Relaxed structures: Pb2HfTiO6

In Pb2HfTiO6, every Hf atom was replaced by Zr or Sn. Each began in the structure of Pb2HfTiO6, and the atoms and the lattice relaxed within its symmetry.

Pb2SnTiO6 (P4/mmm), unstable to distortion according to a learned potential, relaxed in PBEsol (VASP):
{"group": "P4/mmm", "cell": {"a": 5.645, "c": 4.016}, "sites": [["O", "1a", 0, 0, 0], ["O", "1c", 0.5, 0.5, 0], ["O", "4k", 0.2435, 0.2435, 0.5], ["Pb", "2f", 0, 0.5, 0], ["Sn", "1d", 0.5, 0.5, 0.5], ["Ti", "1b", 0, 0, 0.5]]}
